Relaxed structures: Cu3Sn

Films of Cu3Sn with (0001) faces were cut to different thicknesses. Each has the bulk's composition, and bare surfaces. The in-plane lattice was held at the bulk's, and all atoms relaxed.

The (0001) surface of Cu3Sn (P63/mmc), 4.2 Å film, relaxed in r2SCAN:
8
Lattice="5.5369 0 0 -2.7684 4.7951 0 0 0 15.1095" pbc="T T F"
Sn 2.768 1.598 6.3
Cu 0 1.555 6.571
Cu -1.422 4.018 6.571
Cu 1.422 4.018 6.571
Cu 1.347 0.778 8.538
Cu 4.19 0.778 8.538
Cu 2.768 3.24 8.538
Sn 0 3.197 8.81

The (0001) surface of Cu3Sn (P63/mmc), 4.2 Å film, relaxed in PBEsol:
8
Lattice="5.5063 0 0 -2.7532 4.7686 0 0 0 15.1095" pbc="T T F"
Sn 2.753 1.59 6.304
Cu 0 1.551 6.57
Cu -1.41 3.993 6.57
Cu 1.41 3.993 6.57
Cu 1.343 0.775 8.539
Cu 4.163 0.775 8.539
Cu 2.753 3.218 8.539
Sn 0 3.179 8.805

The (0001) surface of Cu3Sn (P63/mmc), 6.3 Å film, relaxed in r2SCAN:
12
Lattice="5.5369 0 0 -2.7684 4.7951 0 0 0 17.219" pbc="T T F"
Sn 2.768 1.598 6.269
Cu 0 1.486 6.549
Cu -1.481 4.052 6.549
Cu 1.481 4.052 6.549
Cu 1.383 0.799 8.609
Cu 4.154 0.799 8.609
Sn 0 3.197 8.609
Cu 2.768 3.198 8.609
Cu 0 1.486 10.669
Cu -1.481 4.052 10.669
Cu 1.481 4.052 10.669
Sn 2.768 1.598 10.95

The (0001) surface of Cu3Sn (P63/mmc), 6.3 Å film, relaxed in PBEsol:
12
Lattice="5.5063 0 0 -2.7532 4.7686 0 0 0 17.219" pbc="T T F"
Sn 2.753 1.59 6.294
Cu 0 1.488 6.546
Cu -1.464 4.025 6.546
Cu 1.464 4.025 6.546
Cu 1.364 0.788 8.609
Cu 4.142 0.788 8.609
Sn 0 3.179 8.609
Cu 2.753 3.193 8.609
Cu 0 1.488 10.673
Cu -1.464 4.025 10.673
Cu 1.464 4.025 10.673
Sn 2.753 1.59 10.925

The (0001) surface of Cu3Sn (P63/mmc), 8.4 Å film, relaxed in r2SCAN:
16
Lattice="5.5369 0 0 -2.7684 4.7951 0 0 0 19.3285" pbc="T T F"
Sn 2.768 1.598 6.315
Cu 0 1.474 6.54
Cu -1.492 4.058 6.54
Cu 1.492 4.058 6.54
Sn 0 3.197 8.542
Cu 1.336 0.772 8.623
Cu 4.2 0.772 8.623
Cu 2.768 3.252 8.623
Cu 0 1.543 10.705
Cu -1.432 4.023 10.705
Cu 1.432 4.023 10.705
Sn 2.768 1.598 10.787
Cu 1.277 0.737 12.789
Cu 4.26 0.737 12.789
Cu 2.768 3.321 12.789
Sn 0 3.197 13.013

The (0001) surface of Cu3Sn (P63/mmc), 8.4 Å film, relaxed in PBEsol:
16
Lattice="5.5063 0 0 -2.7532 4.7686 0 0 0 19.3285" pbc="T T F"
Sn 2.753 1.59 6.336
Cu 0 1.476 6.545
Cu -1.475 4.03 6.545
Cu 1.475 4.03 6.545
Cu 1.326 0.765 8.625
Cu 4.181 0.765 8.625
Sn 0 3.179 8.553
Cu 2.753 3.238 8.625
Cu 0 1.531 10.703
Cu -1.428 4.003 10.703
Cu 1.428 4.003 10.703
Sn 2.753 1.59 10.776
Cu 1.279 0.738 12.784
Cu 4.228 0.738 12.784
Cu 2.753 3.292 12.784
Sn 0 3.179 12.993
